Relaxed structures: Cd5S2Se3

Films of Cd5S2Se3 with (100) faces were cut to different thicknesses. Each has the bulk's composition, and bare surfaces. Indices refer to the conventional cell of the ordered crystal (I-4m2). On the cubic axes of the simpler crystal in which S and Se aren't told apart, (100) is of the type {110}. The in-plane lattice was held at the bulk's, and all atoms relaxed.

Cd5S2Se3 (I-4m2), relaxed in HSE06:
{"group": "I-4m2", "cell": {"a": 4.274, "c": 30.15}, "sites": [["Cd", "2a", 0, 0, 0], ["Cd", "4e", 0, 0, 0.1979], ["Cd", "4e", 0, 0, 0.406], ["S", "4f", 0, 0.5, 0.0469], ["Se", "2c", 0, 0.5, 0.25], ["Se", "4f", 0, 0.5, 0.6459]]}

Cd5S2Se3 (I-4m2), relaxed in PBEsol:
{"group": "I-4m2", "cell": {"a": 4.232, "c": 29.82}, "sites": [["Cd", "2a", 0, 0, 0], ["Cd", "4e", 0, 0, 0.1979], ["Cd", "4e", 0, 0, 0.4062], ["S", "4f", 0, 0.5, 0.0468], ["Se", "2c", 0, 0.5, 0.25], ["Se", "4f", 0, 0.5, 0.6458]]}

Cd5S2Se3 (I-4m2), relaxed in r2SCAN+D3(BJ):
{"group": "I-4m2", "cell": {"a": 4.248, "c": 29.906}, "sites": [["Cd", "2a", 0, 0, 0], ["Cd", "4e", 0, 0, 0.1979], ["Cd", "4e", 0, 0, 0.4062], ["S", "4f", 0, 0.5, 0.0468], ["Se", "2c", 0, 0.5, 0.25], ["Se", "4f", 0, 0.5, 0.6458]]}

The (100) surface of Cd5S2Se3 (I-4m2), 4.2 Å film, relaxed in HSE06:
20
Lattice="4.2742 0 0 0 30.1503 0 0 0 15.116" pbc="T T F"
Se 0 7.758 6.101
Se 0 19.985 6.147
Se 0 25.658 6.125
S 0 1.854 6.629
S 0 13.702 6.632
Cd 2.137 26.818 7.009
Cd 2.137 8.812 7.122
Cd 2.137 20.996 7.207
Cd 2.137 14.784 7.292
Cd 2.137 2.847 7.426
Cd 0 17.922 7.69
Cd 0 29.859 7.824
Cd 0 5.921 7.909
Cd 0 23.887 7.994
Cd 0 11.743 8.107
S 2.137 16.93 8.487
S 2.137 28.777 8.484
Se 2.137 4.91 8.969
Se 2.137 10.583 8.991
Se 2.137 22.833 9.015

The (100) surface of Cd5S2Se3 (I-4m2), 4.2 Å film, relaxed in PBEsol:
20
Lattice="4.2318 0 0 0 29.82 0 0 0 15.116" pbc="T T F"
Se 0 7.668 6.099
Se 0 25.404 6.138
Se 0 19.74 6.151
S 0 1.824 6.568
S 0 13.577 6.581
Cd 2.116 26.54 7.067
Cd 2.116 8.706 7.15
Cd 2.116 20.747 7.229
Cd 2.116 14.634 7.3
Cd 2.116 2.804 7.399
Cd 0 17.714 7.717
Cd 0 29.544 7.816
Cd 0 5.837 7.887
Cd 0 11.63 8.049
Cd 0 23.616 7.966
S 2.116 16.734 8.548
S 2.116 28.487 8.535
Se 2.116 4.83 8.965
Se 2.116 10.494 8.978
Se 2.116 22.578 9.017

The (100) surface of Cd5S2Se3 (I-4m2), 4.2 Å film, relaxed in r2SCAN:
20
Lattice="4.2696 0 0 0 30.0773 0 0 0 15.116" pbc="T T F"
Se 0 7.738 6.094
Se 0 19.927 6.148
Se 0 25.613 6.132
S 0 1.849 6.591
S 0 13.687 6.601
Cd 2.135 26.756 7.048
Cd 2.135 8.778 7.139
Cd 2.135 20.931 7.223
Cd 2.135 14.754 7.301
Cd 2.135 2.833 7.412
Cd 0 17.872 7.704
Cd 0 29.793 7.815
Cd 0 5.892 7.893
Cd 0 23.817 7.977
Cd 0 11.717 8.068
S 2.135 16.888 8.525
S 2.135 28.726 8.515
Se 2.135 4.888 8.968
Se 2.135 10.574 8.984
Se 2.135 22.776 9.022

The (100) surface of Cd5S2Se3 (I-4m2), 4.2 Å film, relaxed in r2SCAN+D3(BJ):
20
Lattice="4.2476 0 0 0 29.9086 0 0 0 15.116" pbc="T T F"
Se 0 7.689 6.065
Se 0 19.836 6.124
Se 0 25.44 6.112
S 0 1.851 6.59
S 0 13.594 6.601
Cd 2.124 26.59 7.036
Cd 2.124 8.726 7.128
Cd 2.124 20.832 7.222
Cd 2.124 14.671 7.307
Cd 2.124 2.837 7.427
Cd 0 17.792 7.689
Cd 0 29.626 7.809
Cd 0 5.878 7.894
Cd 0 23.68 7.988
Cd 0 11.636 8.08
S 2.124 16.805 8.526
S 2.124 28.548 8.515
Se 2.124 4.881 8.992
Se 2.124 10.485 9.004
Se 2.124 22.643 9.051

The (100) surface of Cd5S2Se3 (I-4m2), 6.3 Å film, relaxed in HSE06:
30
Lattice="4.2742 0 0 0 30.1503 0 0 0 17.232" pbc="T T F"
Se 0 7.533 6.296
Se 0 19.513 6.286
Se 0 25.722 6.301
S 0 1.466 6.422
S 0 13.743 6.438
Cd 2.137 2.643 6.85
Cd 2.137 8.855 6.854
Cd 2.137 14.91 6.882
Cd 2.137 20.831 6.852
Cd 2.137 27.031 6.882
Cd 0 0.161 8.616
Se 2.137 4.594 8.616
Cd 0 6.214 8.616
Se 2.137 10.798 8.616
Cd 0 12.41 8.616
S 2.137 16.745 8.616
Cd 0 18.209 8.616
Se 2.137 22.772 8.616
Cd 0 24.396 8.616
S 2.137 28.854 8.616
Cd 2.137 14.91 10.35
Cd 2.137 2.643 10.382
Cd 2.137 8.855 10.378
Cd 2.137 20.831 10.38
Cd 2.137 27.031 10.35
S 0 1.466 10.81
S 0 13.743 10.794
Se 0 7.533 10.936
Se 0 19.513 10.946
Se 0 25.722 10.931

The (100) surface of Cd5S2Se3 (I-4m2), 6.3 Å film, relaxed in PBEsol:
30
Lattice="4.2318 0 0 0 29.82 0 0 0 17.232" pbc="T T F"
Se 0 7.442 6.298
Se 0 19.287 6.284
Se 0 25.423 6.297
S 0 1.431 6.419
S 0 13.587 6.431
Cd 2.116 2.593 6.907
Cd 2.116 8.748 6.911
Cd 2.116 14.74 6.934
Cd 2.116 20.588 6.906
Cd 2.116 26.715 6.934
Cd 0 0.177 8.616
Se 2.116 4.564 8.616
Cd 0 6.175 8.616
Se 2.116 10.71 8.616
Cd 0 12.312 8.616
S 2.116 16.59 8.616
Cd 0 18.042 8.616
Se 2.116 22.544 8.616
Cd 0 24.156 8.616
S 2.116 28.553 8.616
Cd 2.116 2.593 10.325
Cd 2.116 8.748 10.321
Cd 2.116 14.74 10.298
Cd 2.116 20.588 10.326
Cd 2.116 26.715 10.298
S 0 1.431 10.813
S 0 13.587 10.801
Se 0 7.442 10.934
Se 0 19.287 10.948
Se 0 25.423 10.935

The (100) surface of Cd5S2Se3 (I-4m2), 6.3 Å film, relaxed in r2SCAN:
30
Lattice="4.2696 0 0 0 30.0773 0 0 0 17.232" pbc="T T F"
Se 0 7.512 6.291
Se 0 19.459 6.277
Se 0 25.653 6.292
S 0 1.451 6.41
S 0 13.71 6.425
Cd 2.135 2.622 6.872
Cd 2.135 8.826 6.879
Cd 2.135 14.872 6.899
Cd 2.135 20.769 6.874
Cd 2.135 26.956 6.901
Cd 0 0.171 8.616
Se 2.135 4.59 8.616
Cd 0 6.211 8.616
Se 2.135 10.79 8.616
Cd 0 12.403 8.616
S 2.135 16.72 8.616
Cd 0 18.182 8.616
Se 2.135 22.727 8.616
Cd 0 24.352 8.616
S 2.135 28.794 8.616
Cd 2.135 14.872 10.333
Cd 2.135 26.956 10.331
Cd 2.135 2.622 10.36
Cd 2.135 8.826 10.353
Cd 2.135 20.769 10.358
S 0 1.451 10.822
S 0 13.71 10.807
Se 0 7.512 10.941
Se 0 25.653 10.94
Se 0 19.459 10.955

The (100) surface of Cd5S2Se3 (I-4m2), 6.3 Å film, relaxed in r2SCAN+D3(BJ):
30
Lattice="4.2476 0 0 0 29.9086 0 0 0 17.232" pbc="T T F"
Se 0 7.458 6.284
Se 0 19.339 6.269
Se 0 25.501 6.284
S 0 1.431 6.4
S 0 13.625 6.416
Cd 2.124 2.61 6.868
Cd 2.124 8.78 6.878
Cd 2.124 14.796 6.896
Cd 2.124 20.657 6.872
Cd 2.124 26.811 6.898
Cd 0 0.181 8.616
Se 2.124 4.562 8.616
Cd 0 6.186 8.616
Se 2.124 10.73 8.616
Cd 0 12.344 8.616
S 2.124 16.629 8.616
Cd 0 18.092 8.616
Se 2.124 22.601 8.616
Cd 0 24.227 8.616
S 2.124 28.634 8.616
Cd 2.124 14.796 10.336
Cd 2.124 26.811 10.334
Cd 2.124 2.61 10.364
Cd 2.124 8.78 10.354
Cd 2.124 20.657 10.36
S 0 1.431 10.832
S 0 13.625 10.816
Se 0 7.458 10.948
Se 0 25.501 10.948
Se 0 19.339 10.963

The (100) surface of Cd5S2Se3 (I-4m2), 8.5 Å film, relaxed in HSE06:
40
Lattice="4.2742 0 0 0 30.1503 0 0 0 19.348" pbc="T T F"
Se 0 7.483 6.123
S 0 13.782 6.25
Se 0 19.623 6.23
Se 0 25.824 6.392
S 0 1.362 6.497
Cd 2.137 8.739 6.846
Cd 2.137 14.878 6.869
Cd 2.137 2.51 7.007
Cd 2.137 20.842 7.014
Cd 2.137 27.029 7.195
Cd 0 6.07 8.331
Cd 0 12.276 8.257
Cd 0 18.125 8.383
Se 2.137 10.717 8.53
Cd 0 24.302 8.52
S 2.137 16.7 8.583
Cd 0 0.083 8.662
Se 2.137 4.521 8.667
Se 2.137 22.737 8.794
S 2.137 28.824 8.92
S 0 13.749 10.428
Se 0 7.661 10.554
Cd 2.137 15.158 10.686
Se 0 19.596 10.681
S 0 1.625 10.765
Cd 2.137 9.227 10.828
Se 0 25.793 10.818
Cd 2.137 3.05 10.965
Cd 2.137 21.146 11.017
Cd 2.137 27.351 11.091
Cd 0 11.954 12.153
Cd 0 5.767 12.334
Cd 0 17.585 12.341
Cd 0 23.814 12.502
Cd 0 29.953 12.479
S 2.137 16.437 12.851
Se 2.137 10.749 12.956
Se 2.137 4.548 13.118
S 2.137 28.857 13.098
Se 2.137 22.558 13.225

The (100) surface of Cd5S2Se3 (I-4m2), 8.5 Å film, relaxed in PBEsol:
40
Lattice="4.2318 0 0 0 29.82 0 0 0 19.348" pbc="T T F"
Se 0 7.39 6.129
S 0 13.627 6.247
Se 0 19.412 6.235
Se 0 25.547 6.403
S 0 1.331 6.51
Cd 2.116 8.618 6.913
Cd 2.116 14.694 6.933
Cd 2.116 2.458 7.085
Cd 2.116 20.598 7.083
Cd 2.116 26.718 7.27
Cd 0 6.015 8.334
Cd 0 12.152 8.252
Cd 0 17.94 8.38
Cd 0 24.052 8.524
Se 2.116 10.609 8.551
S 2.116 16.533 8.598
Cd 0 0.093 8.675
Se 2.116 4.481 8.695
Se 2.116 22.501 8.822
S 2.116 28.522 8.955
S 0 13.612 10.393
Se 0 7.591 10.526
Cd 2.116 15.003 10.673
Se 0 19.391 10.653
S 0 1.623 10.75
Cd 2.116 9.142 10.824
Se 0 25.519 10.797
Cd 2.116 3.03 10.968
Cd 2.116 20.925 11.014
Cd 2.116 27.062 11.096
Cd 0 11.808 12.078
Cd 0 5.688 12.265
Cd 0 17.368 12.263
Cd 0 23.528 12.435
Cd 0 29.604 12.415
S 2.116 16.241 12.838
Se 2.116 10.637 12.945
Se 2.116 4.502 13.113
S 2.116 28.537 13.101
Se 2.116 22.3 13.219

The (100) surface of Cd5S2Se3 (I-4m2), 8.5 Å film, relaxed in r2SCAN:
40
Lattice="4.2696 0 0 0 30.0773 0 0 0 19.348" pbc="T T F"
Se 0 7.459 6.115
S 0 13.751 6.23
Se 0 19.581 6.22
Se 0 25.77 6.387
S 0 1.347 6.489
Cd 2.135 8.698 6.879
Cd 2.135 14.831 6.892
Cd 2.135 2.484 7.042
Cd 2.135 20.779 7.046
Cd 2.135 26.956 7.23
Cd 0 12.253 8.24
Cd 0 6.059 8.327
Cd 0 18.089 8.374
Se 2.135 10.699 8.535
Cd 0 24.254 8.517
S 2.135 16.669 8.588
Cd 0 0.088 8.664
Se 2.135 4.513 8.678
Se 2.135 22.691 8.807
S 2.135 28.764 8.942
S 0 13.725 10.406
Se 0 7.652 10.541
Cd 2.135 15.127 10.684
Se 0 19.551 10.669
S 0 1.631 10.76
Cd 2.135 9.216 10.831
Se 0 25.737 10.813
Cd 2.135 3.05 10.974
Cd 2.135 21.098 11.021
Cd 2.135 27.291 11.108
Cd 0 11.918 12.118
Cd 0 5.741 12.301
Cd 0 17.522 12.306
Cd 0 23.737 12.469
Cd 0 29.869 12.456
S 2.135 16.386 12.859
Se 2.135 10.732 12.961
Se 2.135 4.542 13.128
S 2.135 28.789 13.118
Se 2.135 22.497 13.233

The (100) surface of Cd5S2Se3 (I-4m2), 8.5 Å film, relaxed in r2SCAN+D3(BJ):
40
Lattice="4.2476 0 0 0 29.9086 0 0 0 19.348" pbc="T T F"
Se 0 7.413 6.109
S 0 13.672 6.223
Se 0 19.464 6.215
Se 0 25.623 6.377
S 0 1.328 6.478
Cd 2.124 8.651 6.891
Cd 2.124 14.753 6.901
Cd 2.124 2.468 7.046
Cd 2.124 20.663 7.057
Cd 2.124 26.808 7.235
Cd 0 12.188 8.238
Cd 0 6.028 8.322
Cd 0 17.992 8.375
Se 2.124 10.639 8.549
Cd 0 24.122 8.51
S 2.124 16.577 8.601
Cd 0 0.09 8.658
Se 2.124 4.486 8.684
Se 2.124 22.563 8.818
S 2.124 28.602 8.95
S 0 13.648 10.398
Se 0 7.609 10.53
S 0 1.623 10.747
Cd 2.124 15.045 10.69
Se 0 19.44 10.664
Cd 2.124 9.168 10.838
Se 0 25.594 10.799
Cd 2.124 3.038 10.973
Cd 2.124 20.983 11.026
Cd 2.124 27.142 11.11
Cd 0 11.854 12.113
Cd 0 5.708 12.291
Cd 0 17.423 12.302
Cd 0 29.707 12.447
Cd 0 23.606 12.457
S 2.124 16.282 12.87
Se 2.124 10.668 12.971
Se 2.124 4.51 13.133
S 2.124 28.626 13.125
Se 2.124 22.367 13.239
